Relaxed structures: Na3InCl6

One point defect at a time was put into Na3InCl6: Na vacancy (site 2 of 2); Cl vacancy; Na interstitial. The perfect cell has 30 atoms. Its lattice was held, and the atoms relaxed.

Na3InCl6 (R-3), relaxed in r2SCAN (VASP):
{"group": "R-3", "cell": {"a": 6.977, "c": 17.841}, "sites": [["Cl", "18f", 0.0255, 0.7209, 0.5839], ["In", "3b", 0, 0, 0.5], ["Na", "3a", 0, 0, 0], ["Na", "6c", 0, 0, 0.2986]]}

A neutral Na vacancy (site 2 of 2) in Na3InCl6 (R-3), 30-atom cell, spin-polarized, relaxed in r2SCAN (VASP):
29
Lattice="6.9768 0 0 -3.4884 6.0421 0 0 0 17.8414" pbc="T T T"
Na 3.488 2.014 0.61
Cl -0.881 2.181 1.489
Cl 2.04 4.189 1.489
Cl -1.159 5.715 1.489
In 0 4.028 2.987
Cl 1.153 2.344 4.483
Cl -2.035 3.872 4.483
Cl 0.882 5.869 4.483
Na 0 0 5.333
Na 3.488 2.014 5.965
Na 0 4.028 6.588
Cl 2.027 0.15 7.432
Cl 5.833 1.68 7.432
Cl 2.605 4.212 7.432
In 0 0 8.978
Cl 0.908 1.891 10.354
Cl -2.305 4.311 10.354
Cl 1.397 5.883 10.354
Na 3.488 2.014 11.257
Na 0 4.028 11.938
Cl 2.538 0.234 13.338
Cl 5.505 2.081 13.338
Cl 2.422 3.727 13.338
In 3.488 2.014 14.852
Cl 4.605 0.311 16.363
Cl 1.455 1.899 16.363
Cl 4.405 3.833 16.363
Na 0 4.028 17.286
Na 0 0 17.804

A neutral Na vacancy (site 2 of 2) in Na3InCl6 (R-3), 30-atom cell, spin-polarized, relaxed in PBEsol (VASP):
29
Lattice="7.015 0 0 -3.5075 6.0751 0 0 0 17.6748" pbc="T T T"
Na 3.507 2.025 0.67
Cl -0.861 2.203 1.468
Cl 2.03 4.228 1.468
Cl -1.169 5.72 1.468
In 0 4.05 2.959
Cl 1.156 2.38 4.455
Cl -2.024 3.884 4.455
Cl 0.869 5.886 4.455
Na 0 0 5.243
Na 3.507 2.025 5.919
Na 0 4.05 6.594
Cl 2.014 0.16 7.356
Cl 5.869 1.664 7.356
Cl 2.64 4.251 7.356
In 0 0 8.908
Cl 0.89 1.901 10.256
Cl -2.306 4.354 10.256
Cl 1.416 5.896 10.256
Na 3.507 2.025 11.098
Na 0 4.05 11.877
Cl 2.549 0.266 13.196
Cl 5.51 2.075 13.196
Cl 2.463 3.735 13.196
In 3.507 2.025 14.707
Cl 4.619 0.336 16.224
Cl 1.489 1.907 16.224
Cl 4.414 3.832 16.224
Na 0 4.05 17.061
Na 0 0 17.61

A neutral Cl vacancy in Na3InCl6 (R-3), 30-atom cell, spin-polarized, relaxed in r2SCAN (VASP):
29
Lattice="6.9768 0 0 -3.4884 6.0421 0 0 0 17.8414" pbc="T T T"
Na 3.451 2.029 0.598
Cl -0.942 2.174 1.503
Cl 2.012 4.191 1.542
Cl -1.176 5.723 1.46
In -0.068 4.022 2.95
Cl 1.046 2.268 4.452
Cl -2.096 4 4.479
Cl 0.72 5.845 4.531
Na 3.243 6.031 5.329
Na 3.477 2.121 5.766
Na 0.011 3.874 6.544
Cl 5.671 1.689 7.313
Cl 2.55 4.086 7.323
In -3.398 6.038 8.908
Cl 1.531 5.894 10.419
Cl 1.008 1.902 10.465
Cl -2.204 4.302 10.473
Na 3.586 2.024 11.318
Na 0.089 4.029 11.926
Na 0.098 0.019 12.45
Cl 2.665 0.176 13.414
Cl 2.422 3.744 13.419
Cl 5.611 2.152 13.453
In 3.533 2.026 14.878
Cl 4.641 0.338 16.421
Cl 1.47 1.875 16.382
Cl 4.381 3.856 16.421
Na 0.007 4.032 17.181
Na 6.968 0.009 17.812

A neutral Cl vacancy in Na3InCl6 (R-3), 30-atom cell, spin-polarized, relaxed in PBEsol (VASP):
29
Lattice="7.015 0 0 -3.5075 6.0751 0 0 0 17.6748" pbc="T T T"
Na 3.467 2.036 0.641
Cl -1.173 5.727 1.434
Cl -0.927 2.193 1.476
Cl 2.019 4.228 1.515
In -0.05 4.037 2.912
Cl 1.091 2.283 4.383
Cl -2.049 4.009 4.452
Cl 0.734 5.849 4.495
Na 3.289 6.055 5.201
Na 3.528 2.117 5.685
Na 0.082 3.86 6.51
Cl 5.742 1.67 7.192
Cl 2.641 4.123 7.216
In 0.033 0.004 8.858
Cl 1.489 5.929 10.346
Cl 0.973 1.927 10.379
Cl -2.243 4.357 10.406
Na 3.573 2.054 11.185
Na 0.062 4.054 11.838
Na 0.067 0.026 12.377
Cl 2.663 0.201 13.293
Cl 5.601 2.176 13.328
Cl 2.413 3.754 13.306
In 3.535 2.041 14.749
Cl 4.653 0.361 16.28
Cl 1.488 1.884 16.252
Cl 4.383 3.862 16.286
Na -0.001 4.059 16.97
Na -0.008 0.013 17.645

A neutral Na interstitial in Na3InCl6 (R-3), 30-atom cell, spin-polarized, relaxed in r2SCAN (VASP):
31
Lattice="6.9768 0 0 -3.4884 6.0421 0 0 0 17.8414" pbc="T T T"
Na 3.488 2.014 0.471
Cl -0.895 2.033 1.275
Cl 2.176 4.25 1.275
Cl -1.28 5.801 1.275
Na 0 0 2.847
In 0 4.028 2.946
Cl 1.088 2.073 4.546
Cl -2.237 4.063 4.546
Cl 1.149 5.948 4.546
Na 0 0 5.88
Na 3.488 2.014 5.965
Na 0 4.028 6.528
Cl 2.094 0.137 7.612
Cl 5.811 1.745 7.612
Cl 2.56 4.16 7.612
In 0 0 9.061
Cl 0.883 1.857 10.498
Cl -2.322 4.349 10.498
Cl 1.439 5.878 10.498
Na 3.488 2.014 11.241
Na 0 4.028 11.934
Na 0 0 12.53
Cl 2.579 0.175 13.309
Cl 5.535 2.146 13.309
Cl 2.35 3.721 13.309
In 3.488 2.014 14.765
Cl 4.558 0.267 16.227
Cl 1.441 1.962 16.227
Cl 4.467 3.814 16.227
Na 0 4.028 17.246
Na 0 0 17.368

A neutral Na interstitial in Na3InCl6 (R-3), 30-atom cell, spin-polarized, relaxed in PBEsol (VASP):
31
Lattice="7.015 0 0 -3.5075 6.0751 0 0 0 17.6748" pbc="T T T"
Na 3.507 2.025 0.502
Cl -0.877 2.055 1.253
Cl 2.167 4.288 1.253
Cl -1.289 5.808 1.253
Na 0 0 2.821
In 0 4.05 2.909
Cl 1.08 2.105 4.503
Cl -2.225 4.087 4.503
Cl 1.144 5.958 4.503
Na 0 0 5.814
Na 3.507 2.025 5.882
Na 0 4.05 6.501
Cl 2.092 0.156 7.552
Cl 5.834 1.734 7.552
Cl 2.596 4.186 7.552
In 0 0 8.991
Cl 0.866 1.856 10.423
Cl -2.333 4.397 10.423
Cl 1.467 5.897 10.423
Na 3.507 2.025 11.048
Na 0 4.05 11.834
Na 0 0 12.489
Cl 2.609 0.191 13.169
Cl 5.545 2.164 13.169
Cl 2.368 3.72 13.169
In 3.507 2.025 14.617
Cl 4.577 0.289 16.081
Cl 1.469 1.967 16.081
Cl 4.476 3.819 16.081
Na 0 4.05 17.044
Na 0 0 17.179
